Computed properties of TiMnIrPt (Pmmm)

TiMnIrPt was built from TiMnCoPt (Pmmm) by replacing Co by Ir.

Structure relaxed by PBEsol in the program VASP. Also run on that structure: the hybrid HSE06 (our DFT code).

Computing times, on virtual CPUs of a shared AMD EPYC server
Method | k-points | One run
PBEsol (VASP) | 10×10×10 | not given
r2SCAN (our DFT code) | 10×10×10 | 53 s on 1 CPU
HSE06 (our DFT code) | 8×8×8 | 1.9 min on 6 CPUs
PBEsol+DMFT (w2dynamics) | 12×12×12 | not given
One run is the wall time to compute the 4-atom cell from scratch, at fixed geometry with those k-points, plus any analysis of its bands, orbitals and charges, which differs between methods. DMFT's k-points and times are for primitive cells, which can have fewer atoms, and one run covers its bands and all the iterations of its loop.

The formation energy's elemental references include antiferromagnetic fcc Mn. The anisotropy is the energy with the spins across an axis, as a mean over such directions, less that with them along it. Here that axis is the orthorhombic axis of 3.91 Å. It is the spin-orbit part alone, with no dipolar or shape energy, for a perfectly ordered crystal at 0 K, from the magnetic force theorem on a finer k-mesh than the one listed (in the first method, 18×17×17). In tests on 17 metals, PBEsol gave the measured sign for 16, but came within a factor of two for only 10. HSE06 tends to make a metal's bands too wide and its moments too large, so a GGA is often nearer to measurement. Bulk TiMnIrPt was computed with parallel spins. At its relaxed geometry under PBEsol, the lower of two antiparallel starts ends within 15 meV per magnetic atom, so the true order is left open.

The crystal is orthorhombic (Pmmm). Its primitive cell in extended XYZ format, in Å:
4
Lattice="3.6866 0 0 0 3.8383 0 0 0 3.9132" pbc="T T T"
Ti 0 0 0
Mn 0 1.919 1.957
Ir 1.843 1.919 0
Pt 1.843 0 1.957

Formation energy (eV/atom): PBEsol gives −0.652
Spin moment per atom (μB): PBEsol gives 0.61, HSE06 gives 0.95
Volume per atom (Å³): PBEsol gives 13.84
Magnetocrystalline anisotropy (positive for an easy axis), in meV/atom: PBEsol gives −0.217

It has no band gap in PBEsol. It has none in HSE06 either. With levels on about a quarter more k-points along each axis than its usual fine mesh, PBEsol gives a magnetocrystalline anisotropy (positive for an easy axis) of −0.243 meV/atom. LDA in the program GPAW disagrees on the magnetocrystalline anisotropy (positive for an easy axis), giving −0.038 meV/atom. r2SCAN-L in the program VASP has no result, as it failed a test of convergence. Dynamical mean-field theory (PBEsol+DMFT in w2dynamics; U = 6 eV and J = 0.76 eV on Mn d; U = 3.7 eV and J = 0.57 eV on Ti d) describes the paramagnet at 600 K. Such results depend on U and J. The paramagnet is a bad metal, in which d electrons of Mn scatter too strongly to form quasiparticles, so it has no mass enhancement. It has unscreened d moments of up to 2.9 μB.

At 0 K, PBEsol finds no imaginary vibration at the zone centre.